Relaxed structures: Cs4AuH3

The H and Au atoms of Cs4AuH3 were arranged in different patterns on the sites that they share. All patterns used one cell of 16 atoms with 8 of these sites, and the atoms and the lattice relaxed.

Cs4AuH3 (Pmmm), relaxed in HSE06 (VASP):
{"group": "Pmmm", "cell": {"a": 4.674, "b": 6.867, "c": 9.595}, "sites": [["Au", "1e", 0, 0.5, 0], ["Cs", "1a", 0, 0, 0], ["Cs", "1c", 0, 0, 0.5], ["Cs", "2t", 0.5, 0.5, 0.2823], ["H", "1g", 0, 0.5, 0.5], ["H", "2s", 0.5, 0, 0.2636]]}

Cs4AuH3 (Pmmm), relaxed in PBEsol (VASP):
{"group": "Pmmm", "cell": {"a": 4.534, "b": 6.647, "c": 9.328}, "sites": [["Au", "1e", 0, 0.5, 0], ["Cs", "1a", 0, 0, 0], ["Cs", "1c", 0, 0, 0.5], ["Cs", "2t", 0.5, 0.5, 0.2803], ["H", "1g", 0, 0.5, 0.5], ["H", "2s", 0.5, 0, 0.2614]]}

Cs4AuH3 (Fmmm), Fmm2 order, relaxed in r2SCAN (VASP):
{"group": "Fmmm", "cell": {"a": 9.522, "b": 13.296, "c": 18.727}, "sites": [["Au", "8i", 0, 0, 0.3851], ["Cs", "8d", 0.25, 0, 0.25], ["Cs", "8g", 0.2157, 0, 0], ["Cs", "16m", 0, 0.2355, 0.1255], ["H", "8e", 0.25, 0.25, 0], ["H", "8f", 0.25, 0.25, 0.25], ["H", "8i", 0, 0, 0.1284]]}

Cs4AuH3 (Pmm2), relaxed in HSE06 (VASP):
{"group": "Pmm2", "cell": {"a": 4.674, "b": 6.867, "c": 9.594}, "sites": [["Au", "1a", 0, 0, 0.7498], ["Cs", "1b", 0, 0.5, 0.2502], ["Cs", "1b", 0, 0.5, 0.7502], ["Cs", "1c", 0.5, 0, 0.0322], ["Cs", "1c", 0.5, 0, 0.4675], ["H", "1a", 0, 0, 0.2498], ["H", "1d", 0.5, 0.5, 0.0139], ["H", "1d", 0.5, 0.5, 0.4864]]}

Cs4AuH3 (Pmm2), relaxed in PBEsol (VASP):
{"group": "Pmm2", "cell": {"a": 4.534, "b": 6.647, "c": 9.328}, "sites": [["Au", "1c", 0.5, 0, 0.7501], ["Cs", "1a", 0, 0, 0.0304], ["Cs", "1a", 0, 0, 0.4698], ["Cs", "1d", 0.5, 0.5, 0.2499], ["Cs", "1d", 0.5, 0.5, 0.7499], ["H", "1b", 0, 0.5, 0.0113], ["H", "1b", 0, 0.5, 0.4884], ["H", "1c", 0.5, 0, 0.2501]]}

Cs4AuH3 (Pmm2), relaxed in r2SCAN (VASP):
{"group": "Pmm2", "cell": {"a": 4.635, "b": 6.791, "c": 9.514}, "sites": [["Au", "1c", 0.5, 0, 0.7499], ["Cs", "1a", 0, 0, 0.0308], ["Cs", "1a", 0, 0, 0.4691], ["Cs", "1d", 0.5, 0.5, 0.2502], ["Cs", "1d", 0.5, 0.5, 0.7501], ["H", "1b", 0, 0.5, 0.0117], ["H", "1b", 0, 0.5, 0.4884], ["H", "1c", 0.5, 0, 0.2499]]}
